Relaxed structures: SnSeS

In SnSeS, every Sn atom was replaced by Ti or Zr. Each began in the structure of SnSeS, and the atoms and the lattice relaxed within its symmetry.

SnSeS (Imma), relaxed in PBEsol (VASP):
{"group": "Imma", "cell": {"a": 7.394, "b": 7.633, "c": 10.534}, "sites": [["S", "8h", 0, 0.0133, 0.7452], ["Se", "8i", 0.2409, 0.25, 0.0063], ["Sn", "4b", 0, 0, 0.5], ["Sn", "4d", 0.25, 0.25, 0.75]]}

SnSeS (Imma), relaxed in SCAN (VASP):
{"group": "Imma", "cell": {"a": 7.45, "b": 7.689, "c": 10.597}, "sites": [["S", "8h", 0, 0.0159, 0.7442], ["Se", "8i", 0.2444, 0.25, 0.0048], ["Sn", "4b", 0, 0, 0.5], ["Sn", "4d", 0.25, 0.25, 0.75]]}

SnSeS (Imma), relaxed in PBE (SIESTA):
{"group": "Imma", "cell": {"a": 7.582, "b": 7.847, "c": 10.805}, "sites": [["S", "8h", 0, 0.0158, 0.7442], ["Se", "8i", 0.2431, 0.25, 0.0052], ["Sn", "4b", 0, 0, 0.5], ["Sn", "4d", 0.25, 0.25, 0.75]]}

TiSeS (Imma), relaxed in PBEsol (VASP):
{"group": "Imma", "cell": {"a": 6.887, "b": 7.087, "c": 9.73}, "sites": [["S", "8h", 0, 0.012, 0.7468], ["Se", "8i", 0.2374, 0.25, 0.0105], ["Ti", "4b", 0, 0, 0.5], ["Ti", "4d", 0.25, 0.25, 0.75]]}

TiSeS (Imma), relaxed in PBE (SIESTA):
{"group": "Imma", "cell": {"a": 7.052, "b": 7.302, "c": 9.976}, "sites": [["S", "8h", 0, 0.0174, 0.7441], ["Se", "8i", 0.241, 0.25, 0.0092], ["Ti", "4b", 0, 0, 0.5], ["Ti", "4d", 0.25, 0.25, 0.75]]}

ZrSeS (Imma), relaxed in PBEsol (VASP):
{"group": "Imma", "cell": {"a": 7.329, "b": 7.515, "c": 10.405}, "sites": [["S", "8h", 0, 0.0137, 0.7447], ["Se", "8i", 0.2398, 0.25, 0.0074], ["Zr", "4b", 0, 0, 0.5], ["Zr", "4d", 0.25, 0.25, 0.75]]}

ZrSeS (Imma), relaxed in SCAN (VASP):
{"group": "Imma", "cell": {"a": 7.453, "b": 7.636, "c": 10.564}, "sites": [["S", "8h", 0, 0.0178, 0.7573], ["Se", "8i", 0.245, 0.25, 0.4949], ["Zr", "4a", 0, 0, 0], ["Zr", "4d", 0.25, 0.25, 0.75]]}

ZrSeS (Imma), held on the lattice of SnSeS, relaxed in PBEsol (VASP):
{"group": "Imma", "cell": {"a": 7.394, "b": 7.634, "c": 10.534}, "sites": [["S", "8h", 0, 0.018, 0.7425], ["Se", "8i", 0.2436, 0.25, 0.0053], ["Zr", "4b", 0, 0, 0.5], ["Zr", "4d", 0.25, 0.25, 0.75]]}

ZrSeS (Imma), held on the lattice of SnSeS, relaxed in PBE (SIESTA):
{"group": "Imma", "cell": {"a": 7.581, "b": 7.847, "c": 10.805}, "sites": [["S", "8h", 0, 0.0239, 0.7395], ["Se", "8i", 0.2487, 0.25, 0.0029], ["Zr", "4b", 0, 0, 0.5], ["Zr", "4d", 0.25, 0.25, 0.75]]}
